Computed properties of V2Fe3Pt3 (Pmmm)

The starting structure is a calculated one from the Alexandria database (agm005573857).

Method
The geometry is from r2SCAN (VASP, 500 eV cutoff) under symmetry constraints. Values from the machine-learned potential MACE-MPA-0 follow a separate relaxation.

Computing times, on virtual CPUs of a shared AMD EPYC server
Method | k-points | One run
r2SCAN (VASP) | 10×10×5 | not given
r2SCAN (GPAW) | 10×10×5 | 29 min on 8 CPUs
MGGAC (VASP) | 10×10×5 | not given
MACE-MPA-0 | n/a | under 1 s on 1 CPU
PBEsol+DMFT (w2dynamics) | 10×10×4 | not given
One run is the wall time to compute the 8-atom cell from scratch, at fixed geometry with those k-points, plus any analysis of its bands, orbitals and charges, which differs between methods. DMFT's k-points and times are for primitive cells, which can have fewer atoms, and one run covers its bands and all the iterations of its loop.

r2SCAN tends to overstate a metal's moments. The spins were started parallel, and another order may lie lower.

Structure
data_V2Fe3Pt3
_symmetry_space_group_name_H-M 'Pmmm'
_symmetry_Int_Tables_number 47
_cell_length_a 3.778
_cell_length_b 3.822
_cell_length_c 7.564
_cell_angle_alpha 90
_cell_angle_beta 90
_cell_angle_gamma 90
loop_
_atom_site_label
_atom_site_fract_x
_atom_site_fract_y
_atom_site_fract_z
V1 0 0 0.2412
Fe1 0.5 0 0
Fe2 0 0.5 0
Fe3 0 0.5 0.5
Pt1 0.5 0 0.5
Pt2 0.5 0.5 0.2426

Stability
At 0 K, MACE-MPA-0 finds no imaginary vibration in a supercell of 32 atoms.

Properties
Property | Method and value
Formation energy (eV/atom) | MACE-MPA-0 gives −0.356
Volume per atom (Å³) | MACE-MPA-0 gives 13.44
Bulk modulus (GPa) | MACE-MPA-0 gives 206

Dynamical mean-field theory (PBEsol+DMFT in w2dynamics; U = 6.6 eV and J = 0.82 eV on Fe d; U = 4.9 eV and J = 0.64 eV on V d) describes the paramagnet at 600 K. Such results depend on U and J. The paramagnet is a metal whose quasiparticles are damped, so its mass enhancement is rough. It has a mass enhancement of 2.6 and unscreened d moments of up to 1.7 μB.